Relaxed structures: GaAlAsSb

Biaxial strain was applied to GaAlAsSb in the (0001) plane. Positive strain is tensile. Indices refer to the conventional cell of the ordered crystal (R3m). The atoms and the rest of the lattice relaxed, so that the only stress is the imposed one.

GaAlAsSb (R3m), -2% biaxial strain in the (0001) plane, relaxed in PBE (GPAW):
{"group": "R3m", "cell": {"a": 4.138, "c": 20.961}, "sites": [["Al", "3a", 0, 0, 0.5045], ["As", "3a", 0, 0, 0.875], ["Ga", "3a", 0, 0, 0.9942], ["Sb", "3a", 0, 0, 0.3763]]}

GaAlAsSb (R3m), -1% biaxial strain in the (0001) plane, relaxed in PBE (GPAW):
{"group": "R3m", "cell": {"a": 4.181, "c": 20.858}, "sites": [["Al", "3a", 0, 0, 0.4952], ["As", "3a", 0, 0, 0.1253], ["Ga", "3a", 0, 0, 0.0054], ["Sb", "3a", 0, 0, 0.6241]]}

GaAlAsSb (R3m), +1% biaxial strain in the (0001) plane, relaxed in PBE (GPAW):
{"group": "R3m", "cell": {"a": 4.265, "c": 20.663}, "sites": [["Al", "3a", 0, 0, 0.5054], ["As", "3a", 0, 0, 0.8741], ["Ga", "3a", 0, 0, 0.9955], ["Sb", "3a", 0, 0, 0.3751]]}

GaAlAsSb (R3m), +2% biaxial strain in the (0001) plane, relaxed in PBE (GPAW):
{"group": "R3m", "cell": {"a": 4.307, "c": 20.571}, "sites": [["Al", "3a", 0, 0, 0.4944], ["As", "3a", 0, 0, 0.1262], ["Ga", "3a", 0, 0, 0.0042], ["Sb", "3a", 0, 0, 0.6253]]}

GaAlAsSb (R3m), +2% biaxial strain in the (0001) plane, other dimensions held, relaxed in PBE (GPAW):
{"group": "R3m", "cell": {"a": 4.307, "c": 20.76}, "sites": [["Al", "3a", 0, 0, 0.4947], ["As", "3a", 0, 0, 0.1259], ["Ga", "3a", 0, 0, 0.0044], ["Sb", "3a", 0, 0, 0.6251]]}
